Relaxed structures: BaMnO3

One point defect at a time was put into BaMnO3: O vacancy (site 1 of 3); Mn vacancy (site 3 of 3). The perfect cell has 30 atoms. Its lattice was held, and the atoms relaxed.

BaMnO3 (R3m), spin-polarized, relaxed in r2SCAN+rVV10:
{"group": "R3m", "cell": {"a": 5.638, "c": 20.79}, "sites": [["Ba", "3a", 0, 0, 0.2182], ["Ba", "3a", 0, 0, 0.7824], ["Ba", "3a", 0, 0, 0.9995], ["Mn", "3a", 0, 0, 0.3813], ["Mn", "3a", 0, 0, 0.4997], ["Mn", "3a", 0, 0, 0.6198], ["O", "9b", 0.0002, 0.5001, 0], ["O", "9b", 0.0386, 0.5193, 0.2251], ["O", "9b", 0.1854, 0.3707, 0.108]]}

A neutral O vacancy (site 1 of 3) in BaMnO3 (R3m), 30-atom cell, spin-polarized, relaxed in r2SCAN:
29
Lattice="-2.8319 4.905 0 5.6638 0 0 0 -3.27 -13.917" pbc="T T T"
O 1.418 -0.82 -13.913
O 4.246 -0.82 -13.913
Ba 2.832 1.636 -13.905
Mn 0 -0.015 -12.932
O 0 -1.456 -11.655
O -1.252 0.692 -11.665
O 1.252 0.692 -11.665
Ba 2.832 -1.65 -11.536
Mn 0 0.009 -10.418
Ba 2.832 1.609 -9.509
O 0 1.556 -9.386
O 1.242 -0.736 -9.168
O 4.422 -0.736 -9.168
Mn 0 0.115 -7.988
Ba 2.832 -1.633 -6.953
O -1.41 0.814 -6.96
O 1.41 0.814 -6.96
Mn 2.832 1.526 -5.96
O -1.602 2.359 -4.752
O 1.602 2.359 -4.752
O 2.832 0.078 -4.524
Ba 0 0.029 -4.426
Mn 2.832 1.629 -3.475
Ba 0 3.29 -2.385
O 2.832 3.099 -2.252
O 1.573 0.945 -2.247
O 4.09 0.945 -2.247
Mn 2.832 1.655 -0.998
O 0 4.903 -0.001

A neutral O vacancy (site 1 of 3) in BaMnO3 (R3m), 30-atom cell, spin-polarized, relaxed in PBEsol:
29
Lattice="-2.8026 4.8543 0 5.6052 0 0 0 -3.2362 -13.765" pbc="T T T"
O 2.803 -3.234 -13.763
O 1.405 -0.81 -13.762
O 4.2 -0.81 -13.762
Ba 2.803 1.62 -13.747
Mn 0 -0.011 -12.796
O 0 -1.45 -11.519
O -1.25 0.696 -11.53
O 1.25 0.696 -11.53
Ba 2.803 -1.627 -11.406
Mn 0 0.007 -10.286
Ba 2.803 1.599 -9.397
O 0 1.55 -9.257
O 1.245 -0.744 -9.064
O 4.36 -0.744 -9.064
Mn 0 0.118 -7.913
Ba 2.803 -1.614 -6.867
O -1.391 0.804 -6.888
O 1.391 0.804 -6.888
Mn 2.803 1.514 -5.911
O -1.578 2.338 -4.704
O 1.578 2.338 -4.704
O 2.803 0.067 -4.493
Ba 0 0.021 -4.398
Mn 2.803 1.613 -3.431
Ba 0 3.253 -2.371
O 1.539 0.923 -2.225
O 4.066 0.923 -2.225
O 2.803 3.085 -2.229
Mn 2.803 1.636 -0.994

A neutral O vacancy (site 1 of 3) in BaMnO3 (R3m), 30-atom cell, spin-polarized, relaxed in r2SCAN+rVV10:
29
Lattice="-2.819 4.8826 0 5.6379 0 0 0 -3.2551 -13.8602" pbc="T T T"
O 1.411 -0.815 -13.858
O 4.227 -0.815 -13.858
Ba 2.819 1.629 -13.849
Mn 0 -0.015 -12.88
O 0 -1.457 -11.608
O -1.252 0.692 -11.615
O 1.252 0.692 -11.615
Ba 2.819 -1.643 -11.481
Mn 0 0.004 -10.373
Ba 2.819 1.599 -9.466
O 0 1.547 -9.338
O 1.243 -0.744 -9.13
O 4.395 -0.744 -9.13
Mn 0 0.104 -7.951
Ba 2.819 -1.625 -6.925
O -1.404 0.809 -6.931
O 1.404 0.809 -6.931
Mn 2.819 1.531 -5.941
O -1.589 2.359 -4.733
O 1.589 2.359 -4.733
O 2.819 0.08 -4.514
Ba 0 0.031 -4.411
Mn 2.819 1.625 -3.462
Ba 0 3.275 -2.384
O 1.56 0.937 -2.24
O 4.078 0.937 -2.24
O 2.819 3.094 -2.242
Mn 2.819 1.647 -0.993
O 2.819 0 0.001

A neutral Mn vacancy (site 3 of 3) in BaMnO3 (R3m), 30-atom cell, spin-polarized, relaxed in r2SCAN:
29
Lattice="-2.8319 4.905 0 5.6638 0 0 0 -3.27 -13.917" pbc="T T T"
O -1.305 -0.753 -13.812
O 1.305 -0.753 -13.812
O 0 1.507 -13.812
Mn 0 0 -13.065
Ba 2.832 -1.635 -11.554
O 0 -1.441 -11.618
O -1.248 0.721 -11.618
O 1.248 0.721 -11.618
Mn 0 0 -10.45
Ba 2.832 1.635 -9.321
O 1.248 -0.721 -9.205
O 4.416 -0.721 -9.205
O 0 1.441 -9.205
Mn 0 0 -7.952
Ba 2.832 -1.635 -6.988
O 1.419 0.819 -6.935
O 4.245 0.819 -6.935
O 2.832 3.267 -6.935
Mn 2.832 1.635 -5.869
Ba 0 0 -4.662
O 2.832 0.217 -4.653
O -1.604 2.344 -4.653
O 1.604 2.344 -4.653
Mn 2.832 1.635 -3.18
O 1.515 0.874 -2.454
O 4.149 0.874 -2.454
O 2.832 3.156 -2.454
Ba 0 3.27 -2.533
Ba 0 0 -0.06

A neutral Mn vacancy (site 3 of 3) in BaMnO3 (R3m), 30-atom cell, spin-polarized, relaxed in PBEsol:
29
Lattice="-2.8026 4.8543 0 5.6052 0 0 0 -3.2362 -13.765" pbc="T T T"
O -1.304 -0.753 -13.673
O 1.304 -0.753 -13.673
O 0 1.505 -13.673
Mn 0 0 -12.921
Ba 2.803 -1.618 -11.459
O 0 -1.435 -11.481
O -1.243 0.717 -11.481
O 1.243 0.717 -11.481
Mn 0 0 -10.323
Ba 2.803 1.618 -9.241
O 1.251 -0.722 -9.099
O 4.354 -0.722 -9.099
O 0 1.444 -9.099
Mn 0 0 -7.869
Ba 2.803 -1.618 -6.897
O 1.404 0.811 -6.86
O 4.201 0.811 -6.86
O 2.803 3.233 -6.86
Mn 2.803 1.618 -5.821
Ba 0 0 -4.592
O 2.803 0.206 -4.609
O -1.58 2.324 -4.609
O 1.58 2.324 -4.609
Mn 2.803 1.618 -3.15
Ba 0 3.236 -2.491
O 1.489 0.86 -2.408
O 4.116 0.86 -2.408
O 2.803 3.134 -2.408
Ba 0 0 -0.087

A neutral Mn vacancy (site 3 of 3) in BaMnO3 (R3m), 30-atom cell, spin-polarized, relaxed in r2SCAN+rVV10:
29
Lattice="-2.819 4.8826 0 5.6379 0 0 0 -3.2551 -13.8602" pbc="T T T"
O -1.305 -0.753 -13.768
O 1.305 -0.753 -13.768
O 0 1.506 -13.768
Mn 0 0 -13.022
O 0 -1.441 -11.579
O -1.248 0.72 -11.579
O 1.248 0.72 -11.579
Ba 2.819 -1.628 -11.508
Mn 0 0 -10.411
Ba 2.819 1.628 -9.292
O 1.249 -0.721 -9.171
O 4.389 -0.721 -9.171
O 0 1.442 -9.171
Mn 0 0 -7.92
Ba 2.819 -1.628 -6.953
O 1.413 0.816 -6.906
O 4.225 0.816 -6.906
O 2.819 3.252 -6.906
Mn 2.819 1.628 -5.843
Ba 0 0 -4.632
O 2.819 0.21 -4.627
O -1.591 2.336 -4.627
O 1.591 2.336 -4.627
Mn 2.819 1.628 -3.158
Ba 0 3.255 -2.517
O 1.503 0.868 -2.429
O 4.135 0.868 -2.429
O 2.819 3.147 -2.429
Ba 0 0 -0.065
